Relaxed structures: Bi2Ir2O7

Biaxial strain was applied to Bi2Ir2O7 in the (111) plane. Positive strain is tensile. The atoms and the rest of the lattice relaxed, so that the only stress is the imposed one.

Bi2Ir2O7 (Fd-3m), relaxed in WC (Quantum ESPRESSO):
{"group": "Fd-3m", "origin": 2, "cell": {"a": 10.327}, "sites": [["Bi", "16d", 0, 0, 0.5], ["Ir", "16c", 0, 0, 0], ["O", "8b", 0.125, 0.125, 0.625], ["O", "48f", 0.081, 0.375, 0.375]]}

Bi2Ir2O7 (Fd-3m), relaxed in LAK (VASP):
{"group": "Fd-3m", "origin": 2, "cell": {"a": 10.48}, "sites": [["Bi", "16c", 0, 0, 0], ["Ir", "16d", 0, 0, 0.5], ["O", "8a", 0.125, 0.125, 0.125], ["O", "48f", 0.0811, 0.375, 0.875]]}

Bi2Ir2O7 (Fd-3m), relaxed in r2SCAN-L (VASP):
{"group": "Fd-3m", "origin": 2, "cell": {"a": 10.395}, "sites": [["Bi", "16c", 0, 0, 0], ["Ir", "16d", 0, 0, 0.5], ["O", "8a", 0.125, 0.125, 0.125], ["O", "48f", 0.0822, 0.375, 0.875]]}

Bi2Ir2O7 (Fd-3m), -1.5% biaxial strain in the (111) plane, relaxed in r2SCAN (VASP):
{"group": "R-3m", "cell": {"a": 7.217, "c": 18.188}, "sites": [["Bi", "3a", 0, 0, 0], ["Bi", "9d", 0, 0.5, 0.5], ["Ir", "3b", 0, 0, 0.5], ["Ir", "9e", 0, 0.5, 0], ["O", "6c", 0, 0, 0.1227], ["O", "18h", 0.0561, 0.5281, 0.3617], ["O", "18h", 0.0573, 0.5286, 0.1098]]}

Bi2Ir2O7 (Fd-3m), -1.5% biaxial strain in the (111) plane, relaxed in PBEsol (VASP):
{"group": "R-3m", "cell": {"a": 7.188, "c": 18.115}, "sites": [["Bi", "3a", 0, 0, 0], ["Bi", "9d", 0, 0.5, 0.5], ["Ir", "3b", 0, 0, 0.5], ["Ir", "9e", 0, 0.5, 0], ["O", "6c", 0, 0, 0.1227], ["O", "18h", 0.0569, 0.5285, 0.3616], ["O", "18h", 0.0581, 0.5291, 0.1096]]}

Bi2Ir2O7 (Fd-3m), -1.5% biaxial strain in the (111) plane, relaxed in WC (Quantum ESPRESSO):
{"group": "R-3m", "cell": {"a": 7.193, "c": 18.128}, "sites": [["Bi", "3a", 0, 0, 0], ["Bi", "9d", 0, 0.5, 0.5], ["Ir", "3b", 0, 0, 0.5], ["Ir", "9e", 0, 0.5, 0], ["O", "6c", 0, 0, 0.1227], ["O", "18h", 0.0572, 0.5286, 0.3615], ["O", "18h", 0.0583, 0.5292, 0.1095]]}

Bi2Ir2O7 (Fd-3m), -1.5% biaxial strain in the (111) plane, relaxed in r2SCAN-L (VASP):
{"group": "R-3m", "cell": {"a": 7.24, "c": 18.253}, "sites": [["Bi", "3b", 0, 0, 0.5], ["Bi", "9e", 0, 0.5, 0], ["Ir", "3a", 0, 0, 0], ["Ir", "9d", 0, 0.5, 0.5], ["O", "6c", 0, 0, 0.3773], ["O", "18h", 0.0555, 0.5278, 0.8619], ["O", "18h", 0.0567, 0.5283, 0.61]]}

Bi2Ir2O7 (Fd-3m), -0.75% biaxial strain in the (111) plane, relaxed in r2SCAN (VASP):
{"group": "R-3m", "cell": {"a": 7.271, "c": 18.066}, "sites": [["Bi", "3a", 0, 0, 0], ["Bi", "9d", 0, 0.5, 0.5], ["Ir", "3b", 0, 0, 0.5], ["Ir", "9e", 0, 0.5, 0], ["O", "6c", 0, 0, 0.1238], ["O", "18h", 0.057, 0.5285, 0.3611], ["O", "18h", 0.0575, 0.5287, 0.1102]]}

Bi2Ir2O7 (Fd-3m), -0.75% biaxial strain in the (111) plane, relaxed in PBEsol (VASP):
{"group": "R-3m", "cell": {"a": 7.242, "c": 17.994}, "sites": [["Bi", "3a", 0, 0, 0], ["Bi", "9d", 0, 0.5, 0.5], ["Ir", "3b", 0, 0, 0.5], ["Ir", "9e", 0, 0.5, 0], ["O", "6c", 0, 0, 0.1238], ["O", "18h", 0.0578, 0.5289, 0.361], ["O", "18h", 0.0583, 0.5291, 0.11]]}

Bi2Ir2O7 (Fd-3m), -0.75% biaxial strain in the (111) plane, relaxed in WC (Quantum ESPRESSO):
{"group": "R-3m", "cell": {"a": 7.248, "c": 18.007}, "sites": [["Bi", "3b", 0, 0, 0.5], ["Bi", "9e", 0, 0.5, 0], ["Ir", "3a", 0, 0, 0], ["Ir", "9d", 0, 0.5, 0.5], ["O", "6c", 0, 0, 0.3762], ["O", "18h", 0.058, 0.529, 0.8609], ["O", "18h", 0.0585, 0.5292, 0.6099]]}

Bi2Ir2O7 (Fd-3m), -0.75% biaxial strain in the (111) plane, relaxed in r2SCAN-L (VASP):
{"group": "R-3m", "cell": {"a": 7.296, "c": 18.127}, "sites": [["Bi", "3b", 0, 0, 0.5], ["Bi", "9e", 0, 0.5, 0], ["Ir", "3a", 0, 0, 0], ["Ir", "9d", 0, 0.5, 0.5], ["O", "6c", 0, 0, 0.3762], ["O", "18h", 0.0563, 0.5282, 0.8613], ["O", "18h", 0.0568, 0.5284, 0.6104]]}

Bi2Ir2O7 (Fd-3m), +0.75% biaxial strain in the (111) plane, relaxed in r2SCAN (VASP):
{"group": "R-3m", "cell": {"a": 7.381, "c": 17.828}, "sites": [["Bi", "3b", 0, 0, 0.5], ["Bi", "9e", 0, 0.5, 0], ["Ir", "3a", 0, 0, 0], ["Ir", "9d", 0, 0.5, 0.5], ["O", "6c", 0, 0, 0.3738], ["O", "18h", 0.058, 0.529, 0.6109], ["O", "18h", 0.0584, 0.5292, 0.86]]}

Bi2Ir2O7 (Fd-3m), +0.75% biaxial strain in the (111) plane, relaxed in PBEsol (VASP):
{"group": "R-3m", "cell": {"a": 7.352, "c": 17.758}, "sites": [["Bi", "3b", 0, 0, 0.5], ["Bi", "9e", 0, 0.5, 0], ["Ir", "3a", 0, 0, 0], ["Ir", "9d", 0, 0.5, 0.5], ["O", "6c", 0, 0, 0.3738], ["O", "18h", 0.0588, 0.5294, 0.6108], ["O", "18h", 0.0592, 0.5296, 0.8598]]}

Bi2Ir2O7 (Fd-3m), +0.75% biaxial strain in the (111) plane, relaxed in WC (Quantum ESPRESSO):
{"group": "R-3m", "cell": {"a": 7.357, "c": 17.772}, "sites": [["Bi", "3b", 0, 0, 0.5], ["Bi", "9e", 0, 0.5, 0], ["Ir", "3a", 0, 0, 0], ["Ir", "9d", 0, 0.5, 0.5], ["O", "6c", 0, 0, 0.3738], ["O", "18h", 0.059, 0.5295, 0.6107], ["O", "18h", 0.0593, 0.5297, 0.8598]]}

Bi2Ir2O7 (Fd-3m), +0.75% biaxial strain in the (111) plane, relaxed in r2SCAN-L (VASP):
{"group": "R-3m", "cell": {"a": 7.406, "c": 17.886}, "sites": [["Bi", "3b", 0, 0, 0.5], ["Bi", "9e", 0, 0.5, 0], ["Ir", "3a", 0, 0, 0], ["Ir", "9d", 0, 0.5, 0.5], ["O", "6c", 0, 0, 0.3738], ["O", "18h", 0.0573, 0.5286, 0.6111], ["O", "18h", 0.0576, 0.5288, 0.8602]]}

Bi2Ir2O7 (Fd-3m), +1.5% biaxial strain in the (111) plane, relaxed in r2SCAN (VASP):
{"group": "R-3m", "cell": {"a": 7.436, "c": 17.714}, "sites": [["Bi", "3b", 0, 0, 0.5], ["Bi", "9e", 0, 0.5, 0], ["Ir", "3a", 0, 0, 0], ["Ir", "9d", 0, 0.5, 0.5], ["O", "6c", 0, 0, 0.3727], ["O", "18h", 0.0584, 0.5292, 0.6113], ["O", "18h", 0.0589, 0.5295, 0.8596]]}

Bi2Ir2O7 (Fd-3m), +1.5% biaxial strain in the (111) plane, relaxed in PBEsol (VASP):
{"group": "R-3m", "cell": {"a": 7.407, "c": 17.648}, "sites": [["Bi", "3b", 0, 0, 0.5], ["Bi", "9e", 0, 0.5, 0], ["Ir", "3a", 0, 0, 0], ["Ir", "9d", 0, 0.5, 0.5], ["O", "6c", 0, 0, 0.3727], ["O", "18h", 0.0591, 0.5295, 0.6111], ["O", "18h", 0.0598, 0.5299, 0.8593]]}

Bi2Ir2O7 (Fd-3m), +1.5% biaxial strain in the (111) plane, relaxed in WC (Quantum ESPRESSO):
{"group": "R-3m", "cell": {"a": 7.412, "c": 17.659}, "sites": [["Bi", "3b", 0, 0, 0.5], ["Bi", "9e", 0, 0.5, 0], ["Ir", "3a", 0, 0, 0], ["Ir", "9d", 0, 0.5, 0.5], ["O", "6c", 0, 0, 0.3727], ["O", "18h", 0.0593, 0.5296, 0.6111], ["O", "18h", 0.0599, 0.53, 0.8592]]}

Bi2Ir2O7 (Fd-3m), +1.5% biaxial strain in the (111) plane, relaxed in LAK (VASP):
{"group": "R-3m", "cell": {"a": 7.522, "c": 17.925}, "sites": [["Bi", "3b", 0, 0, 0.5], ["Bi", "9e", 0, 0.5, 0], ["Ir", "3a", 0, 0, 0], ["Ir", "9d", 0, 0.5, 0.5], ["O", "6c", 0, 0, 0.3728], ["O", "18h", 0.0594, 0.5297, 0.8596], ["O", "18h", 0.0595, 0.5297, 0.6109]]}

Bi2Ir2O7 (Fd-3m), +1.5% biaxial strain in the (111) plane, relaxed in r2SCAN-L (VASP):
{"group": "R-3m", "cell": {"a": 7.461, "c": 17.77}, "sites": [["Bi", "3b", 0, 0, 0.5], ["Bi", "9e", 0, 0.5, 0], ["Ir", "3a", 0, 0, 0], ["Ir", "9d", 0, 0.5, 0.5], ["O", "6c", 0, 0, 0.3727], ["O", "18h", 0.0575, 0.5288, 0.6115], ["O", "18h", 0.0582, 0.5291, 0.8596]]}

Bi2Ir2O7 (Fd-3m), +1.5% biaxial strain in the (111) plane, other dimensions held, relaxed in r2SCAN (VASP):
{"group": "R-3m", "cell": {"a": 7.436, "c": 17.946}, "sites": [["Bi", "3b", 0, 0, 0.5], ["Bi", "9e", 0, 0.5, 0], ["Ir", "3a", 0, 0, 0], ["Ir", "9d", 0, 0.5, 0.5], ["O", "6c", 0, 0, 0.3738], ["O", "18h", 0.0592, 0.5296, 0.6106], ["O", "18h", 0.0594, 0.5297, 0.8598]]}

Bi2Ir2O7 (Fd-3m), +1.5% biaxial strain in the (111) plane, other dimensions held, relaxed in PBEsol (VASP):
{"group": "R-3m", "cell": {"a": 7.407, "c": 17.874}, "sites": [["Bi", "3b", 0, 0, 0.5], ["Bi", "9e", 0, 0.5, 0], ["Ir", "3a", 0, 0, 0], ["Ir", "9d", 0, 0.5, 0.5], ["O", "6c", 0, 0, 0.3738], ["O", "18h", 0.06, 0.53, 0.6105], ["O", "18h", 0.0603, 0.5301, 0.8596]]}

Bi2Ir2O7 (Fd-3m), +1.5% biaxial strain in the (111) plane, other dimensions held, relaxed in WC (Quantum ESPRESSO):
{"group": "R-3m", "cell": {"a": 7.412, "c": 17.888}, "sites": [["Bi", "3b", 0, 0, 0.5], ["Bi", "9e", 0, 0.5, 0], ["Ir", "3a", 0, 0, 0], ["Ir", "9d", 0, 0.5, 0.5], ["O", "6c", 0, 0, 0.3738], ["O", "18h", 0.0601, 0.5301, 0.6104], ["O", "18h", 0.0604, 0.5302, 0.8596]]}

Bi2Ir2O7 (Fd-3m), +1.5% biaxial strain in the (111) plane, other dimensions held, relaxed in r2SCAN-L (VASP):
{"group": "R-3m", "cell": {"a": 7.461, "c": 18.005}, "sites": [["Bi", "3b", 0, 0, 0.5], ["Bi", "9e", 0, 0.5, 0], ["Ir", "3a", 0, 0, 0], ["Ir", "9d", 0, 0.5, 0.5], ["O", "6c", 0, 0, 0.3738], ["O", "18h", 0.0584, 0.5292, 0.6108], ["O", "18h", 0.0586, 0.5293, 0.86]]}
